Crystal record: MgWSe4 (P2/c)

MgWSe4 was built from MgWO4 (P2/c) by replacing O by Se.

Structure relaxed by r2SCAN in our DFT code. Relaxed separately: the hybrid HSE06 (our DFT code), PBEsol (our DFT code) and the machine-learned potential PET-OMAD-S.

Computing times, on virtual CPUs of a shared AMD EPYC server
Method | k-points | One run
r2SCAN (our DFT code) | 5×4×5 | 93 s on 1 CPU
PBEsol (our DFT code) | 5×4×5 | 81 s on 1 CPU
r2SCAN (our DFT code, second run) | 5×4×5 | 58 s on 1 CPU
TM (VASP) | 5×4×5 | not given
HSE06 (our DFT code) | 5×4×5 | 65 s on 8 CPUs
PET-OMAD-S | n/a | under 1 s on 1 CPU
One run is the wall time to compute the 12-atom cell from scratch, at fixed geometry with those k-points, plus any analysis of its bands, orbitals and charges, which differs between methods.

HSE06 tends to make a metal's bands too wide and its moments too large, so a GGA is often nearer to measurement. The density of states is a broadened average over interpolated bands, and can be 20% or more from the value at the Fermi level itself.

The crystal is monoclinic (P2/c). Its primitive cell in extended XYZ format, in Å:
12
Lattice="5.9318 0 0.0152 0 7.5991 0 -0.0847 0 6.3151" pbc="T T T"
Se 1.413 0.932 0.674
Se 4.434 6.667 5.656
Se 4.476 0.932 2.499
Se 1.371 6.667 3.832
Se 1.582 3.087 3.59
Se 4.265 4.513 2.74
Se 4.223 3.087 5.898
Se 1.624 4.513 0.433
Mg -0.064 1.328 4.736
Mg -0.021 6.271 1.579
W 2.902 5.116 4.744
W 2.945 2.484 1.586

Property | r2SCAN | HSE06 | PBEsol | PET-OMAD-S
Formation energy (eV/atom) | −0.537 | −0.453 | −0.419 | n/a
Volume per atom (Å³) | 23.72 | 23.61 | 23.07 | 23.12
Bulk modulus (GPa) | n/a | n/a | 57 | 55
Density of states within 0.4 eV of E_F (states/eV per atom) | 0.22 | 0.12 | 0.30 | n/a
Shear modulus (GPa) | n/a | n/a | 18 | 18
Debye temperature from elasticity (K) | n/a | n/a | 200 | 199
Highest phonon at Γ (cm⁻¹) | 274 | n/a | 268 | 264

It has no band gap in r2SCAN, and the states at the Fermi level are mainly W d and Se p. It has none in HSE06 either.

At 0 K, r2SCAN finds no imaginary vibration at the zone centre.